Relaxed structures: PbSnO2Se

In PbSnO2Se, every Se atom was replaced by S or Te. Each began in the structure of PbSnO2Se, and the atoms and the lattice relaxed within its symmetry.

PbSnO2Te (I4mm), held on the lattice of PbSnO2Se, relaxed in PBEsol:
{"group": "I4mm", "cell": {"a": 3.72, "c": 12.633}, "sites": [["O", "4b", 0, 0.5, 0.2606], ["Pb", "2a", 0, 0, 0.6495], ["Sn", "2a", 0, 0, 0.3435], ["Te", "2a", 0, 0, 0.9858]]}
